Relaxed structures: Ti

Films of Ti with (110) faces were cut to different thicknesses. Each has the bulk's composition, and bare surfaces. The in-plane lattice was held at the bulk's, and all atoms relaxed.

The (110) surface of Ti (Fm-3m), 17.2 Å film, relaxed in PBEsol (Quantum ESPRESSO):
12
Lattice="2.8684 0 0 0 4.0566 0 0 0 28.7764" pbc="T T F"
Ti 1.434 2.028 6.636
Ti 0 0 7.946
Ti 1.434 2.028 9.369
Ti 0 0 10.818
Ti 1.434 2.028 12.24
Ti 0 0 13.667
Ti 1.434 2.028 15.11
Ti 0 0 16.537
Ti 1.434 2.028 17.959
Ti 0 0 19.407
Ti 1.434 2.028 20.83
Ti 0 0 22.14

The (110) surface of Ti (Fm-3m), 22.9 Å film, relaxed in PBEsol (Quantum ESPRESSO):
16
Lattice="2.8684 0 0 0 4.0566 0 0 0 34.5133" pbc="T T F"
Ti 1.434 2.028 6.637
Ti 0 0 7.944
Ti 1.434 2.028 9.368
Ti 0 0 10.822
Ti 1.434 2.028 12.241
Ti 0 0 13.664
Ti 1.434 2.028 15.107
Ti 0 0 16.537
Ti 1.434 2.028 17.976
Ti 0 0 19.406
Ti 1.434 2.028 20.849
Ti 0 0 22.272
Ti 1.434 2.028 23.692
Ti 0 0 25.145
Ti 1.434 2.028 26.569
Ti 0 0 27.877
